Ru3Pd2Ge2Si3 (Cmmm)

The starting structure is that of RuSi (Pm-3m), with 2/5 of the Ru replaced by Pd and 2/5 of the Si replaced by Ge in one ordered arrangement.

Our DFT code relaxed the cell in r2SCAN, with our DFT code's soft PAW datasets, plane waves to 500 eV, Gaussian smearing of 0.1 eV. A copy was also relaxed with PBEsol (our DFT code) and the machine-learned potential MACE-MPA-0.

Computing times, on virtual CPUs of a shared Intel Xeon (Granite Rapids) server
Method | k-points | One run
r2SCAN (our DFT code) | 10×7×7 | 2.9 min on 2 CPUs
r2SCAN (VASP) | 10×7×7 | not given
PBEsol (our DFT code) | 10×7×7 | 2.1 min on 1 CPU
r2SCAN+D3(BJ) (our DFT code) | 10×7×7 | 3.1 min on 1 CPU
MACE-MPA-0 | n/a | under 1 s on 1 CPU
One run is the wall time to compute the 10-atom cell from scratch, at fixed geometry with those k-points, plus any analysis of its bands, orbitals and charges, which differs between methods.

A machine-learned potential finds that this structure, once disturbed, distorts and gains at least 95 meV per atom. The density of states is a broadened average over interpolated bands, and can be 20% or more from the value at the Fermi level itself. The k-mesh alone can make changes of about 3% in the density of states, so its trend here is hardly resolved.

Property | r2SCAN | PBEsol | MACE-MPA-0
Formation energy (eV/atom) | −0.274 | −0.393 | −0.314
Volume per atom (Å³) | 13.50 | 13.38 | 13.68
Bulk modulus (GPa) | n/a | 219 | n/a
Density of states at E_F (states/eV per atom) | 0.29 | 0.32 | n/a
Shear modulus (GPa) | n/a | 62 | n/a

It has no band gap in r2SCAN.

At 0 K, PBEsol finds no imaginary vibration at the zone centre, though MACE-MPA-0 finds it unstable, with imaginary vibration at the zone centre (down to 47i cm⁻¹).

data_Ru3Pd2Ge2Si3
_symmetry_space_group_name_H-M 'Cmmm'
_symmetry_Int_Tables_number 65
_cell_length_a 4.238
_cell_length_b 21.417
_cell_length_c 2.976
_cell_angle_alpha 90
_cell_angle_beta 90
_cell_angle_gamma 90
loop_
_atom_site_label
_atom_site_fract_x
_atom_site_fract_y
_atom_site_fract_z
Si1 0 0.5 0.5
Si2 0 0.3044 0.5
Ge1 0 0.0973 0.5
Ru1 0 0.4019 0
Ru2 0 0 0
Pd1 0 0.2034 0